Relaxed structures: Sr2ZrTiO6

Hydrostatic pressure was applied to Sr2ZrTiO6. The atoms and the lattice relaxed at each pressure.

Sr2ZrTiO6 (P4/mmm), at 2 GPa, relaxed in PBEsol (VASP):
{"group": "P4/mmm", "cell": {"a": 4.02, "c": 7.972}, "sites": [["O", "2e", 0, 0.5, 0.5], ["O", "2f", 0, 0.5, 0], ["O", "2g", 0, 0, 0.2385], ["Sr", "2h", 0.5, 0.5, 0.2364], ["Ti", "1a", 0, 0, 0], ["Zr", "1b", 0, 0, 0.5]]}

Sr2ZrTiO6 (P4/mmm), at 4 GPa, relaxed in PBEsol (VASP):
{"group": "P4/mmm", "cell": {"a": 4.006, "c": 7.944}, "sites": [["O", "2e", 0, 0.5, 0.5], ["O", "2f", 0, 0.5, 0], ["O", "2g", 0, 0, 0.2386], ["Sr", "2h", 0.5, 0.5, 0.2367], ["Ti", "1a", 0, 0, 0], ["Zr", "1b", 0, 0, 0.5]]}
